Fe4Cu2AlGa5 (I4/mmm)

This crystal was derived from Fe2CuAl3 (P4/mmm) by replacing 83.3% of the Al by Ga in an ordered pattern.

How was it computed?
GPAW relaxed the cell in PBEsol, with GPAW's PBE PAW data sets, plane waves to 550 eV, Gaussian smearing of 0.1 eV.

Computing times, on virtual CPUs of a shared AMD EPYC server
Method | k-points | One run
PBEsol (GPAW) | 8×8×8 | 16 min on 8 CPUs
One run is the wall time to compute the 12-atom cell from scratch, at fixed geometry with those k-points, plus any analysis of its bands, orbitals and charges, which differs between methods.

The density of states is a broadened average over interpolated bands, and can be 20% or more from the value at the Fermi level itself. The spins were started parallel, and another order may lie lower.

Where are the atoms?
The crystal is tetragonal (I4/mmm). Its primitive cell in POSCAR format:
Fe4Cu2AlGa5
1.0
-2.8729 2.8729 0
-2.8729 -2.8729 0
2.8729 0 8.8867
Ga Al Fe Cu
5 1 4 2
Direct
0.25 0.75 0.5
0.0902 0.5902 0.1805
0.5912 0.0912 0.1825
0.4098 0.9098 0.8195
0.9088 0.4088 0.8175
0.75 0.25 0.5
0.1687 0.1687 0.3374
0.6687 0.6687 0.3374
0.3313 0.3313 0.6626
0.8313 0.8313 0.6626
0 0 0
0.5 0.5 0

What does the calculation predict?
Method | Formation energy (eV/atom) | Spin moment per atom (μB) | Volume per atom (Å³) | Density of states within 0.4 eV of E_F (states/eV per atom)
PBEsol | −0.137 | 0.14 | 12.22 | 0.85

It has no band gap in PBEsol, and the states at the Fermi level are mainly Fe d. The machine-learned potential SevenNet-0 has no result, as it relaxes the crystal to another structure.